Crystal record: SrHoMn4O7 (Cmc21)

The starting structure is that of BaDyCo4O7 (P63mc), with Dy replaced by Ho, Co replaced by Mn, and Ba replaced by Sr.

VASP relaxed the atoms and the lattice in PBE+U, with PBE PAW potentials (O, Mn_pv, Sr_sv, Ho_3), a 520 eV cutoff, Gaussian smearing of 0.05 eV, U = 3.9 eV on Mn d and 4×4×2 k-points along the computed cell's own vectors. r2SCAN was run once at that geometry, with no U, from the same starting spins. The spins are collinear and spin–orbit coupling is left out, so no moment has an orbital part. An atom's moment is the part within a sphere round it, so the atoms' moments needn't add up to the cell's. In a test, such moments on V to Ni lay typically 0.2 to 0.4 μB from measured ordered moments. In a test, a search of spin orders like the one below ended with antiparallel spins for three in four known antiferromagnets, and with parallel ones for seven in eight ferromagnets.

Computing times, on virtual CPUs of a shared Intel Xeon server
Method | k-points | Work | Runs | Total CPU time
PBE+U (VASP) | 4×4×2 | 1 cell of 26 atoms, relaxed | 13 | 9.8 h
r2SCAN (VASP) | 4×4×2 | 1 cell of 26 atoms, fixed geometry | 1 | 98 min
A total includes any relaxation, mostly from another method's geometry, and further runs for band edges, spin states, other properties or references, whose cells and meshes can differ.

A machine-learned potential finds that the relaxed structure, once disturbed, distorts and gains about 37 meV per atom or more. The 4f electrons of Ho are frozen in the core, as in Ho³⁺, so no computed moment includes theirs. By Hund's rules the free ion has 10 μB, from spin and orbit together, and a crystal's field can lower that. In a metal, r2SCAN tends to overstate moments. The PBE+U formation energy is against the pure elements, each relaxed by the same method but with no U on Mn. It includes the fitted corrections of Wang et al. (2021) that the Materials Project uses: −0.687 eV for each O and −1.668 eV for each Mn. In a test on known compounds, such values lay typically 0.05 eV per atom from measured enthalpies, and over 0.18 in one case of ten. It doesn't show whether the crystal is stable against other compounds.

Property | Method and value
Net spin moment of the 26-atom cell, without the 4f electrons of Ho | PBE+U gives 1.26 μB, r2SCAN gives 1.22 μB
Formation energy | PBE+U gives −2.473 eV/atom
Volume | PBE+U gives 14.96 Å³ per atom

In PBE+U the state given has antiparallel spins that don't cancel, and no gap or one of under 0.1 eV. Its spins started with sizes of 5 μB on Mn. The crystal was first relaxed from a start with parallel spins, and two other patterns of signs were then tried at that geometry. The lower lay 22 meV per atom of Mn below the first state, so it was relaxed in its turn and is the one given. The first had parallel spins, with a net moment of 38.00 μB for this cell. An order that wasn't tried may lie lower. The relaxation kept the symmetry of the atoms and their starting spins. Any distortions of under 0.02 Å were then averaged out. The crystal started in the space group P63mc and ended in Cmc21. That change may belong to this one state at 0 K, and need not be seen in a sample.

The crystal is orthorhombic, Cmc21 (No. 36), with a = 6.342 Å, b = 11.467 Å, c = 10.700 Å. These and the sites are of the conventional cell, and the computed one has 26 atoms.

Element | Site | Position | Spin moment in PBE+U, without the 4f electrons of Ho (μB) | Spin moment in r2SCAN, without the 4f electrons of Ho (μB)
O | 8b | 0.2672, 0.3884, 0.4922 | 0.01 | 0.00
O | 4a | 0, 0.1650, 0.5148 | 0.01 | 0.08
O | 4a | 0, 0.0001, 0.2610 | 0.05 | 0.03
O | 8b | 0.2422, 0.2459, 0.2360 | −0.01 | −0.01
O | 4a | 0, 0.4735, 0.2077 | 0.05 | −0.02
Mn | 8b | 0.2401, 0.4097, 0.3092 | −4.26 | −4.06
Mn | 4a | 0, 0.1706, 0.3291 | 4.42 | 4.24
Mn | 4a | 0, 0.0044, 0.0636 | 4.50 | 4.35
Sr | 4a | 0, 0.2920, 0.0472 | 0.00 | 0.00
Ho | 4a | 0, 0.6642, 0.1215 | 0.02 | 0.01